Crystal record: LaRh2P2 (I4/mmm)

This crystal was modelled from LaCu2P2 (I4/mmm) by replacing Cu by Rh.

Method
Structure relaxed by r2SCAN in our DFT code. Relaxed separately: PBEsol (our DFT code).

Computing times, on virtual CPUs of a shared AMD EPYC server
Method | k-points | One run
r2SCAN (our DFT code) | 9×9×9 | 24 s on 1 CPU
PBEsol (our DFT code) | 9×9×9 | 20 s on 1 CPU
SCAN (GPAW) | 9×9×9 | not given
HSE06 (our DFT code) | 7×7×7 | 58 s on 2 CPUs
HSEsol (our DFT code) | 7×7×7 | 55 s on 2 CPUs
One run is the wall time to compute the 5-atom cell from scratch, at fixed geometry with those k-points, plus any analysis of its bands, orbitals and charges, which differs between methods.

The formation energy's elemental references include orthorhombic P. The plasma energy is the unscreened one, from the bands' slopes on the Fermi surface, which was sampled on a fine grid of its own, and not on the k-mesh. It is not the plasmon's energy, which is shifted by transitions between bands. Among metals that have been measured, Drude fits to optical data mostly come within 10% of such values for simple and noble metals. They are up to about 40% lower for transition metals and their compounds, and lower still for strongly correlated ones. The mean over directions is a root mean square. The resistivity is only the part that phonons cause in a perfect, ordered crystal, by the Boltzmann equation with harmonic phonons and no thermal expansion. In tests, half of 74 compounds measured 1.1 to 2 times r2SCAN's value, or 1.2 to 2.1 times PBEsol's, in part from their defects. A quarter measured more, carbides often several times as much, and a few about a third less than was computed. With a mean free path under about 3 nm a real metal's resistivity begins to saturate. That is left out, and may be why PBEsol puts titanium's and vanadium's about 25% high. The mean over directions is the inverse of the mean conductivity, and is near a polycrystal's value.

Properties
Property | Method and value
Formation energy (eV/atom) | r2SCAN gives −1.181, PBEsol gives −1.142
Volume per atom (Å³) | r2SCAN gives 17.80, PBEsol gives 16.99
Resistivity from phonons at 300 K (mean over directions), in μΩ cm | PBEsol gives 63.8
Drude plasma energy (mean over directions), in eV | r2SCAN gives 4.05, PBEsol gives 4.61

It has no band gap in r2SCAN. It has none in HSE06 or HSEsol either. MS-B86bl in the program VASP has no result, as it failed a test of convergence.

Stability
At 0 K, r2SCAN finds an imaginary vibration in a supercell of 320 atoms, which may only come from too few k-points, though PBEsol finds no imaginary vibration in a supercell of 320 atoms.

Structure
{"space_group": "I4/mmm (No. 139)", "abc_angstrom": [3.904, 3.904, 11.681], "angles": [90, 90, 90], "sites": [["P", "4e", 0, 0, 0.3628], ["Rh", "4d", 0, 0.5, 0.25], ["La", "2a", 0, 0, 0]]}